Relaxed structures: C46H54Si2

Hydrostatic pressure was applied to C46H54Si2. The atoms and the lattice relaxed at each pressure.

C46H54Si2 (P-1), relaxed in rVV10 (our DFT code):
{"group": "P-1", "cell": {"a": 7.934, "b": 8.352, "c": 16.108, "alpha": 89.38, "beta": 82.75, "gamma": 62.08}, "sites": [["C", "2i", 0.0621, 0.5883, 0.5888], ["C", "2i", 0.0991, 0.412, 0.6326], ["C", "2i", 0.1153, 0.2529, 0.9989], ["C", "2i", 0.1462, 0.0894, 0.0312], ["C", "2i", 0.1474, 0.8109, 0.7248], ["C", "2i", 0.1715, 0.9825, 0.3897], ["C", "2i", 0.2132, 0.2194, 0.2545], ["C", "2i", 0.2198, 0.7366, 0.0998], ["C", "2i", 0.2299, 0.2581, 0.9252], ["C", "2i", 0.2421, 0.5625, 0.5293], ["C", "2i", 0.2515, 0.8173, 0.3269], ["C", "2i", 0.2528, 0.6381, 0.7723], ["C", "2i", 0.2536, 0.5727, 0.1308], ["C", "2i", 0.289, 0.8639, 0.673], ["C", "2i", 0.2935, 0.922, 0.9922], ["C", "2i", 0.3175, 0.2296, 0.1939], ["C", "2i", 0.3306, 0.7497, 0.0255], ["C", "2i", 0.3336, 0.9803, 0.434], ["C", "2i", 0.3738, 0.099, 0.8854], ["C", "2i", 0.4023, 0.4065, 0.0905], ["C", "2i", 0.4102, 0.928, 0.9176], ["C", "2i", 0.4369, 0.2371, 0.1226], ["C", "2i", 0.481, 0.5866, 0.9839], ["H", "2i", 0.0011, 0.3784, 0.0304], ["H", "2i", 0.0295, 0.5728, 0.3263], ["H", "2i", 0.0544, 0.3811, 0.4495], ["H", "2i", 0.0551, 0.0907, 0.0879], ["H", "2i", 0.0572, 0.9232, 0.7723], ["H", "2i", 0.0636, 0.9735, 0.4374], ["H", "2i", 0.1031, 0.8593, 0.1324], ["H", "2i", 0.1375, 0.8082, 0.2983], ["H", "2i", 0.1407, 0.2997, 0.586], ["H", "2i", 0.151, 0.5975, 0.8065], ["H", "2i", 0.1653, 0.5666, 0.1871], ["H", "2i", 0.2061, 0.3874, 0.8998], ["H", "2i", 0.2146, 0.9878, 0.6393], ["H", "2i", 0.2171, 0.3696, 0.6708], ["H", "2i", 0.2188, 0.686, 0.4967], ["H", "2i", 0.28, 0.0916, 0.4822], ["H", "2i", 0.2848, 0.4529, 0.481], ["H", "2i", 0.3288, 0.6896, 0.3577], ["H", "2i", 0.3337, 0.6591, 0.8178], ["H", "2i", 0.3539, 0.8234, 0.2756], ["H", "2i", 0.3569, 0.5233, 0.7293], ["H", "2i", 0.3657, 0.5247, 0.5636], ["H", "2i", 0.3771, 0.8882, 0.7137], ["H", "2i", 0.3892, 0.7555, 0.6262], ["H", "2i", 0.4075, 0.8523, 0.4652], ["H", "2i", 0.4427, 0.9925, 0.3889], ["H", "2i", 0.4645, 0.1013, 0.8292], ["Si", "2i", 0.0377, 0.2031, 0.3356]]}

C46H54Si2 (P-1), at 2 GPa, relaxed in rVV10 (our DFT code):
{"group": "P-1", "cell": {"a": 7.638, "b": 8.027, "c": 15.501, "alpha": 90.37, "beta": 95.34, "gamma": 117.63}, "sites": [["C", "2i", 0.0649, 0.412, 0.4147], ["C", "2i", 0.0754, 0.7273, 0.009], ["C", "2i", 0.0848, 0.5871, 0.3675], ["C", "2i", 0.1264, 0.8939, 0.9694], ["C", "2i", 0.1657, 0.1833, 0.2774], ["C", "2i", 0.1751, 0.035, 0.6051], ["C", "2i", 0.1867, 0.7206, 0.0859], ["C", "2i", 0.209, 0.7943, 0.7441], ["C", "2i", 0.2359, 0.2562, 0.8901], ["C", "2i", 0.2514, 0.2021, 0.672], ["C", "2i", 0.2584, 0.4523, 0.4707], ["C", "2i", 0.2645, 0.4266, 0.8613], ["C", "2i", 0.2703, 0.3687, 0.232], ["C", "2i", 0.2888, 0.064, 0.0057], ["C", "2i", 0.311, 0.1316, 0.3312], ["C", "2i", 0.315, 0.7832, 0.8057], ["C", "2i", 0.3367, 0.242, 0.9694], ["C", "2i", 0.3476, 0.0347, 0.5617], ["C", "2i", 0.3485, 0.8815, 0.1218], ["C", "2i", 0.4019, 0.0566, 0.0834], ["C", "2i", 0.4022, 0.5976, 0.9082], ["C", "2i", 0.4365, 0.7741, 0.8774], ["C", "2i", 0.4828, 0.4104, 0.0151], ["H", "2i", 0.0358, 0.8943, 0.9111], ["H", "2i", 0.0526, 0.6238, 0.5421], ["H", "2i", 0.0559, 0.4397, 0.6697], ["H", "2i", 0.0562, 0.3986, 0.0175], ["H", "2i", 0.0701, 0.0487, 0.5554], ["H", "2i", 0.083, 0.0696, 0.2264], ["H", "2i", 0.1267, 0.7067, 0.4144], ["H", "2i", 0.1294, 0.2073, 0.702], ["H", "2i", 0.1305, 0.1286, 0.8522], ["H", "2i", 0.1423, 0.5888, 0.1178], ["H", "2i", 0.1617, 0.4079, 0.1995], ["H", "2i", 0.1829, 0.4348, 0.8015], ["H", "2i", 0.1997, 0.633, 0.3226], ["H", "2i", 0.2324, 0.0013, 0.3649], ["H", "2i", 0.2484, 0.3274, 0.503], ["H", "2i", 0.2971, 0.564, 0.5217], ["H", "2i", 0.2973, 0.9199, 0.5116], ["H", "2i", 0.3321, 0.3374, 0.6422], ["H", "2i", 0.3539, 0.1933, 0.7244], ["H", "2i", 0.3588, 0.3577, 0.183], ["H", "2i", 0.3712, 0.4852, 0.2785], ["H", "2i", 0.3836, 0.5007, 0.4313], ["H", "2i", 0.4073, 0.2432, 0.3808], ["H", "2i", 0.409, 0.1103, 0.29], ["H", "2i", 0.4309, 0.1674, 0.5304], ["H", "2i", 0.4361, 0.8779, 0.1807], ["H", "2i", 0.4528, 0.0187, 0.6099], ["Si", "2i", 0.0319, 0.8078, 0.6605]]}

C46H54Si2 (P-1), at 2 GPa, relaxed in r2SCAN+D3(BJ) (our DFT code):
{"group": "P-1", "cell": {"a": 7.594, "b": 8.003, "c": 15.455, "alpha": 90.45, "beta": 95.3, "gamma": 117.43}, "sites": [["C", "2i", 0.0627, 0.41, 0.4144], ["C", "2i", 0.0791, 0.7306, 0.0083], ["C", "2i", 0.0827, 0.5851, 0.3682], ["C", "2i", 0.1282, 0.8968, 0.9694], ["C", "2i", 0.1629, 0.1829, 0.2773], ["C", "2i", 0.1737, 0.0329, 0.6059], ["C", "2i", 0.1908, 0.7239, 0.0847], ["C", "2i", 0.2103, 0.7936, 0.7445], ["C", "2i", 0.2349, 0.2577, 0.891], ["C", "2i", 0.248, 0.1987, 0.6727], ["C", "2i", 0.2556, 0.4487, 0.4702], ["C", "2i", 0.2637, 0.4273, 0.8622], ["C", "2i", 0.2673, 0.3666, 0.2317], ["C", "2i", 0.2895, 0.0661, 0.0058], ["C", "2i", 0.3081, 0.1306, 0.3304], ["C", "2i", 0.3151, 0.7822, 0.8062], ["C", "2i", 0.3363, 0.2434, 0.9699], ["C", "2i", 0.3472, 0.0348, 0.5626], ["C", "2i", 0.3511, 0.8842, 0.1208], ["C", "2i", 0.4021, 0.5974, 0.9086], ["C", "2i", 0.4029, 0.0586, 0.083], ["C", "2i", 0.4363, 0.773, 0.8779], ["C", "2i", 0.4826, 0.4108, 0.0151], ["H", "2i", 0.0372, 0.8971, 0.9115], ["H", "2i", 0.0514, 0.395, 0.0183], ["H", "2i", 0.0544, 0.6253, 0.5423], ["H", "2i", 0.057, 0.4414, 0.6693], ["H", "2i", 0.0682, 0.0459, 0.5565], ["H", "2i", 0.0798, 0.0698, 0.2266], ["H", "2i", 0.1227, 0.703, 0.4152], ["H", "2i", 0.1256, 0.2024, 0.7028], ["H", "2i", 0.1288, 0.131, 0.8537], ["H", "2i", 0.1479, 0.5927, 0.1162], ["H", "2i", 0.1589, 0.4054, 0.1993], ["H", "2i", 0.1817, 0.4356, 0.8028], ["H", "2i", 0.1985, 0.6315, 0.324], ["H", "2i", 0.23, 0.0019, 0.3643], ["H", "2i", 0.2454, 0.3241, 0.502], ["H", "2i", 0.2942, 0.5595, 0.5212], ["H", "2i", 0.2992, 0.9208, 0.5128], ["H", "2i", 0.327, 0.3336, 0.6432], ["H", "2i", 0.3508, 0.1904, 0.7247], ["H", "2i", 0.3556, 0.3544, 0.1831], ["H", "2i", 0.3678, 0.4825, 0.2779], ["H", "2i", 0.3803, 0.4965, 0.4309], ["H", "2i", 0.4041, 0.1079, 0.2887], ["H", "2i", 0.4055, 0.2419, 0.3792], ["H", "2i", 0.4286, 0.1669, 0.5315], ["H", "2i", 0.4391, 0.8809, 0.1793], ["H", "2i", 0.4531, 0.0205, 0.6108], ["Si", "2i", 0.0334, 0.8072, 0.6609]]}

C46H54Si2 (P-1), at 2 GPa, relaxed in HSE06+D3(BJ) (our DFT code):
{"group": "P-1", "cell": {"a": 7.611, "b": 8.011, "c": 15.487, "alpha": 90.21, "beta": 95.68, "gamma": 117.53}, "sites": [["C", "2i", 0.0638, 0.4112, 0.4141], ["C", "2i", 0.0835, 0.5849, 0.3674], ["C", "2i", 0.0838, 0.732, 0.0077], ["C", "2i", 0.1304, 0.8977, 0.9695], ["C", "2i", 0.1633, 0.1843, 0.2775], ["C", "2i", 0.173, 0.0316, 0.6062], ["C", "2i", 0.1964, 0.7255, 0.0839], ["C", "2i", 0.2092, 0.792, 0.7447], ["C", "2i", 0.2316, 0.2581, 0.8922], ["C", "2i", 0.2498, 0.197, 0.6727], ["C", "2i", 0.2558, 0.4506, 0.4701], ["C", "2i", 0.2612, 0.4268, 0.8631], ["C", "2i", 0.2658, 0.3664, 0.2314], ["C", "2i", 0.2899, 0.0674, 0.0063], ["C", "2i", 0.3089, 0.1333, 0.3305], ["C", "2i", 0.3149, 0.7808, 0.8058], ["C", "2i", 0.3352, 0.2441, 0.9707], ["C", "2i", 0.3435, 0.0316, 0.5627], ["C", "2i", 0.3546, 0.8859, 0.1203], ["C", "2i", 0.4024, 0.5971, 0.9085], ["C", "2i", 0.4039, 0.0602, 0.083], ["C", "2i", 0.4367, 0.7717, 0.8777], ["C", "2i", 0.4821, 0.4109, 0.0154], ["H", "2i", 0.0391, 0.8977, 0.9116], ["H", "2i", 0.0448, 0.3943, 0.0195], ["H", "2i", 0.0533, 0.6245, 0.5432], ["H", "2i", 0.0562, 0.4418, 0.6704], ["H", "2i", 0.0672, 0.045, 0.5572], ["H", "2i", 0.0787, 0.0704, 0.2275], ["H", "2i", 0.1235, 0.1313, 0.8556], ["H", "2i", 0.1238, 0.7032, 0.4139], ["H", "2i", 0.1292, 0.2024, 0.7028], ["H", "2i", 0.1563, 0.594, 0.1147], ["H", "2i", 0.1567, 0.4041, 0.1986], ["H", "2i", 0.178, 0.435, 0.804], ["H", "2i", 0.1987, 0.6309, 0.3235], ["H", "2i", 0.2319, 0.0041, 0.364], ["H", "2i", 0.2456, 0.3267, 0.5027], ["H", "2i", 0.2929, 0.9178, 0.5128], ["H", "2i", 0.2948, 0.5622, 0.5203], ["H", "2i", 0.3292, 0.3314, 0.643], ["H", "2i", 0.3527, 0.1881, 0.7245], ["H", "2i", 0.3535, 0.3541, 0.1829], ["H", "2i", 0.3667, 0.4834, 0.2769], ["H", "2i", 0.3801, 0.4973, 0.4311], ["H", "2i", 0.4055, 0.2443, 0.3795], ["H", "2i", 0.4056, 0.1122, 0.2892], ["H", "2i", 0.4253, 0.1635, 0.5316], ["H", "2i", 0.4435, 0.8831, 0.1787], ["H", "2i", 0.4495, 0.0159, 0.6104], ["Si", "2i", 0.0318, 0.8059, 0.6608]]}

C46H54Si2 (P-1), at 2 GPa, relaxed in vdW-DF-C09 (SIESTA):
{"group": "P-1", "cell": {"a": 7.542, "b": 7.907, "c": 15.314, "alpha": 91.73, "beta": 93.74, "gamma": 116.19}, "sites": [["C", "2i", 0.0642, 0.4072, 0.4147], ["C", "2i", 0.0684, 0.7214, 0.0108], ["C", "2i", 0.0726, 0.5788, 0.3663], ["C", "2i", 0.1192, 0.8903, 0.9701], ["C", "2i", 0.1665, 0.0415, 0.6042], ["C", "2i", 0.1769, 0.1758, 0.2752], ["C", "2i", 0.1852, 0.7122, 0.0865], ["C", "2i", 0.2024, 0.8049, 0.7447], ["C", "2i", 0.231, 0.2551, 0.8895], ["C", "2i", 0.2443, 0.2073, 0.6744], ["C", "2i", 0.2586, 0.4301, 0.8618], ["C", "2i", 0.2613, 0.4538, 0.4691], ["C", "2i", 0.2721, 0.3632, 0.2297], ["C", "2i", 0.2865, 0.0597, 0.0052], ["C", "2i", 0.3072, 0.7921, 0.8089], ["C", "2i", 0.3268, 0.1289, 0.3295], ["C", "2i", 0.3348, 0.2398, 0.9687], ["C", "2i", 0.3392, 0.0339, 0.5585], ["C", "2i", 0.3525, 0.8733, 0.1208], ["C", "2i", 0.3972, 0.6011, 0.9102], ["C", "2i", 0.4039, 0.0498, 0.0816], ["C", "2i", 0.4308, 0.7811, 0.8806], ["C", "2i", 0.4836, 0.409, 0.0144], ["H", "2i", 0.0226, 0.8927, 0.9122], ["H", "2i", 0.0556, 0.6292, 0.5387], ["H", "2i", 0.0601, 0.0614, 0.5547], ["H", "2i", 0.0688, 0.4061, 0.0145], ["H", "2i", 0.0747, 0.4561, 0.6705], ["H", "2i", 0.1001, 0.0577, 0.222], ["H", "2i", 0.1083, 0.7035, 0.4142], ["H", "2i", 0.1195, 0.2112, 0.7094], ["H", "2i", 0.1225, 0.1239, 0.8509], ["H", "2i", 0.1405, 0.5769, 0.1196], ["H", "2i", 0.1534, 0.3993, 0.1997], ["H", "2i", 0.1735, 0.4419, 0.8016], ["H", "2i", 0.1895, 0.6266, 0.318], ["H", "2i", 0.2491, 0.9937, 0.3633], ["H", "2i", 0.2575, 0.3281, 0.5032], ["H", "2i", 0.2872, 0.9158, 0.5056], ["H", "2i", 0.2979, 0.5717, 0.5213], ["H", "2i", 0.3239, 0.3487, 0.6455], ["H", "2i", 0.3515, 0.1935, 0.7254], ["H", "2i", 0.3636, 0.3558, 0.1763], ["H", "2i", 0.3723, 0.4838, 0.2778], ["H", "2i", 0.3883, 0.5024, 0.4261], ["H", "2i", 0.4176, 0.2442, 0.3817], ["H", "2i", 0.4289, 0.1696, 0.5271], ["H", "2i", 0.4346, 0.1114, 0.2869], ["H", "2i", 0.4433, 0.0111, 0.6077], ["H", "2i", 0.447, 0.8687, 0.1794], ["Si", "2i", 0.0243, 0.8158, 0.6602]]}
